Relaxed structures: Ca2RhPdSn4

In Ca2RhPdSn4, one Rh atom in 4 was replaced by Mn, Cu or Ag. All runs used one cell of 32 atoms, in which the atoms and the lattice relaxed.

Ca2RhPdSn4 (Amm2), relaxed in PBEsol:
{"group": "Amm2", "cell": {"a": 7.46, "b": 4.365, "c": 10.889}, "sites": [["Ca", "2a", 0, 0, 0.0009], ["Ca", "2b", 0.5, 0, 0.864], ["Pd", "2b", 0.5, 0, 0.1408], ["Rh", "2a", 0, 0, 0.7253], ["Sn", "4c", 0.2011, 0, 0.2902], ["Sn", "4c", 0.2932, 0, 0.5763]]}

Ca2RhPdSn4 (Amm2), relaxed in HSEsol:
{"group": "Amm2", "cell": {"a": 7.419, "b": 4.359, "c": 10.831}, "sites": [["Ca", "2a", 0, 0, 0.0002], ["Ca", "2b", 0.5, 0, 0.8647], ["Pd", "2b", 0.5, 0, 0.1413], ["Rh", "2a", 0, 0, 0.7248], ["Sn", "4c", 0.2001, 0, 0.2896], ["Sn", "4c", 0.2938, 0, 0.5769]]}

Ca2RhPdSn4 (Amm2), relaxed in HSE06:
{"group": "Amm2", "cell": {"a": 7.512, "b": 4.397, "c": 10.965}, "sites": [["Ca", "2a", 0, 0, 0.9995], ["Ca", "2b", 0.5, 0, 0.8653], ["Pd", "2b", 0.5, 0, 0.1414], ["Rh", "2a", 0, 0, 0.7246], ["Sn", "4c", 0.1995, 0, 0.2887], ["Sn", "4c", 0.2937, 0, 0.5778]]}

Mn substituting for Rh in Ca2RhPdSn4 (Amm2), 1 in 4, spin-polarized, relaxed in PBEsol:
{"group": "Cmm2", "cell": {"a": 8.704, "b": 14.916, "c": 10.96}, "sites": [["Ca", "2a", 0, 0, 0.996], ["Ca", "2b", 0, 0.5, 0.9996], ["Ca", "4c", 0.25, 0.25, 0.6358], ["Ca", "4d", 0.2483, 0.5, 0.5016], ["Ca", "4e", 0, 0.2494, 0.1348], ["Mn", "2a", 0, 0, 0.2747], ["Pd", "4c", 0.25, 0.25, 0.3588], ["Pd", "4e", 0, 0.2495, 0.8595], ["Rh", "2b", 0, 0.5, 0.2746], ["Rh", "4d", 0.2497, 0, 0.7748], ["Sn", "4e", 0, 0.101, 0.7101], ["Sn", "4e", 0, 0.1466, 0.427], ["Sn", "4e", 0, 0.3532, 0.4238], ["Sn", "4e", 0, 0.3989, 0.7104], ["Sn", "8f", 0.2492, 0.3535, 0.923], ["Sn", "8f", 0.2496, 0.3989, 0.2086]]}

Mn substituting for Rh in Ca2RhPdSn4 (Amm2), 1 in 4, spin-polarized, relaxed in r2SCAN (doubtful):
{"group": "Cmm2", "cell": {"a": 8.815, "b": 14.919, "c": 11.166}, "sites": [["Ca", "2a", 0, 0, 0.9932], ["Ca", "2b", 0, 0.5, 0.9996], ["Ca", "4c", 0.25, 0.25, 0.6361], ["Ca", "4d", 0.249, 0.5, 0.5035], ["Ca", "4e", 0, 0.2458, 0.1333], ["Mn", "2a", 0, 0, 0.274], ["Pd", "4c", 0.25, 0.25, 0.3607], ["Pd", "4e", 0, 0.2495, 0.8604], ["Rh", "2b", 0, 0.5, 0.2743], ["Rh", "4d", 0.2497, 0, 0.7731], ["Sn", "4e", 0, 0.1009, 0.7114], ["Sn", "4e", 0, 0.1494, 0.4311], ["Sn", "4e", 0, 0.3535, 0.4237], ["Sn", "4e", 0, 0.3992, 0.7115], ["Sn", "8f", 0.2442, 0.3977, 0.2075], ["Sn", "8f", 0.2489, 0.3535, 0.921]]}

Cu substituting for Rh in Ca2RhPdSn4 (Amm2), 1 in 4, relaxed in PBEsol:
{"group": "Cmm2", "cell": {"a": 8.731, "b": 14.811, "c": 11.001}, "sites": [["Ca", "2a", 0, 0, 0.998], ["Ca", "2b", 0, 0.5, 0.9989], ["Ca", "4c", 0.25, 0.25, 0.6365], ["Ca", "4d", 0.2476, 0, 0.5009], ["Ca", "4e", 0, 0.2485, 0.1346], ["Cu", "2a", 0, 0, 0.2723], ["Pd", "4c", 0.25, 0.25, 0.3601], ["Pd", "4e", 0, 0.2504, 0.8613], ["Rh", "2b", 0, 0.5, 0.2754], ["Rh", "4d", 0.2495, 0, 0.7729], ["Sn", "4e", 0, 0.1017, 0.7105], ["Sn", "4e", 0, 0.1476, 0.4253], ["Sn", "4e", 0, 0.3541, 0.426], ["Sn", "4e", 0, 0.3989, 0.7094], ["Sn", "8f", 0.2482, 0.3991, 0.2084], ["Sn", "8f", 0.2498, 0.1458, 0.9228]]}

Cu substituting for Rh in Ca2RhPdSn4 (Amm2), 1 in 4, relaxed in r2SCAN:
{"group": "Cmm2", "cell": {"a": 8.802, "b": 14.862, "c": 11.162}, "sites": [["Ca", "2a", 0, 0, 0.9985], ["Ca", "2b", 0, 0.5, 0.9999], ["Ca", "4c", 0.25, 0.25, 0.6356], ["Ca", "4d", 0.2475, 0, 0.5021], ["Ca", "4e", 0, 0.2484, 0.1337], ["Cu", "2a", 0, 0, 0.2717], ["Pd", "4c", 0.25, 0.25, 0.3606], ["Pd", "4e", 0, 0.2503, 0.8616], ["Rh", "2b", 0, 0.5, 0.2755], ["Rh", "4d", 0.2496, 0, 0.7725], ["Sn", "4e", 0, 0.1013, 0.7118], ["Sn", "4e", 0, 0.1481, 0.4245], ["Sn", "4e", 0, 0.3539, 0.4251], ["Sn", "4e", 0, 0.3993, 0.7105], ["Sn", "8f", 0.2482, 0.3995, 0.2095], ["Sn", "8f", 0.2499, 0.146, 0.9212]]}

Ag substituting for Rh in Ca2RhPdSn4 (Amm2), 1 in 4, relaxed in PBEsol:
{"group": "Cmm2", "cell": {"a": 8.799, "b": 14.82, "c": 11.02}, "sites": [["Ag", "2a", 0, 0, 0.2671], ["Ca", "2a", 0, 0, 0.9903], ["Ca", "2b", 0, 0.5, 0.9976], ["Ca", "4c", 0.25, 0.25, 0.6382], ["Ca", "4d", 0.2475, 0, 0.5011], ["Ca", "4e", 0, 0.2427, 0.1351], ["Pd", "4c", 0.25, 0.25, 0.362], ["Pd", "4e", 0, 0.2495, 0.8617], ["Rh", "2b", 0, 0.5, 0.2766], ["Rh", "4d", 0.2497, 0, 0.7722], ["Sn", "4e", 0, 0.1015, 0.7101], ["Sn", "4e", 0, 0.1508, 0.4302], ["Sn", "4e", 0, 0.3543, 0.4275], ["Sn", "4e", 0, 0.3988, 0.7103], ["Sn", "8f", 0.2386, 0.3967, 0.2066], ["Sn", "8f", 0.2488, 0.3539, 0.9225]]}

Ag substituting for Rh in Ca2RhPdSn4 (Amm2), 1 in 4, relaxed in r2SCAN:
{"group": "Cmm2", "cell": {"a": 8.876, "b": 14.87, "c": 11.179}, "sites": [["Ag", "2a", 0, 0, 0.2667], ["Ca", "2a", 0, 0, 0.9909], ["Ca", "2b", 0, 0.5, 0.9983], ["Ca", "4c", 0.25, 0.25, 0.6374], ["Ca", "4d", 0.2475, 0, 0.5021], ["Ca", "4e", 0, 0.2427, 0.1342], ["Pd", "4c", 0.25, 0.25, 0.3625], ["Pd", "4e", 0, 0.2494, 0.862], ["Rh", "2b", 0, 0.5, 0.2761], ["Rh", "4d", 0.2496, 0, 0.7719], ["Sn", "4e", 0, 0.1011, 0.7111], ["Sn", "4e", 0, 0.1515, 0.4303], ["Sn", "4e", 0, 0.3541, 0.4264], ["Sn", "4e", 0, 0.3993, 0.7113], ["Sn", "8f", 0.2384, 0.3971, 0.2074], ["Sn", "8f", 0.2487, 0.3537, 0.9211]]}

Ag substituting for Rh in Ca2RhPdSn4 (Amm2), 1 in 4, relaxed in HSEsol:
{"group": "Cmm2", "cell": {"a": 8.803, "b": 14.706, "c": 11.008}, "sites": [["Ag", "2a", 0, 0, 0.2666], ["Ca", "2a", 0, 0, 0.9906], ["Ca", "2b", 0, 0.5, 0.9977], ["Ca", "4c", 0.25, 0.25, 0.6377], ["Ca", "4d", 0.2476, 0, 0.5019], ["Ca", "4e", 0, 0.2425, 0.1346], ["Pd", "4c", 0.25, 0.25, 0.362], ["Pd", "4e", 0, 0.2494, 0.8621], ["Rh", "2b", 0, 0.5, 0.2763], ["Rh", "4d", 0.2496, 0, 0.7722], ["Sn", "4e", 0, 0.101, 0.7109], ["Sn", "4e", 0, 0.1516, 0.4307], ["Sn", "4e", 0, 0.3539, 0.4268], ["Sn", "4e", 0, 0.3994, 0.711], ["Sn", "8f", 0.2381, 0.3972, 0.2069], ["Sn", "8f", 0.2486, 0.3536, 0.9215]]}

Ag substituting for Rh in Ca2RhPdSn4 (Amm2), 1 in 4, relaxed in HSE06:
{"group": "Cmm2", "cell": {"a": 8.89, "b": 14.876, "c": 11.136}, "sites": [["Ag", "2a", 0, 0, 0.2674], ["Ca", "2a", 0, 0, 0.9905], ["Ca", "2b", 0, 0.5, 0.9981], ["Ca", "4c", 0.25, 0.25, 0.6374], ["Ca", "4d", 0.248, 0, 0.5027], ["Ca", "4e", 0, 0.242, 0.1341], ["Pd", "4c", 0.25, 0.25, 0.3622], ["Pd", "4e", 0, 0.2493, 0.8616], ["Rh", "2b", 0, 0.5, 0.2765], ["Rh", "4d", 0.2496, 0, 0.7722], ["Sn", "4e", 0, 0.1007, 0.7113], ["Sn", "4e", 0, 0.1519, 0.4307], ["Sn", "4e", 0, 0.3539, 0.4262], ["Sn", "4e", 0, 0.3997, 0.7115], ["Sn", "8f", 0.2375, 0.3974, 0.2074], ["Sn", "8f", 0.2485, 0.3535, 0.9207]]}
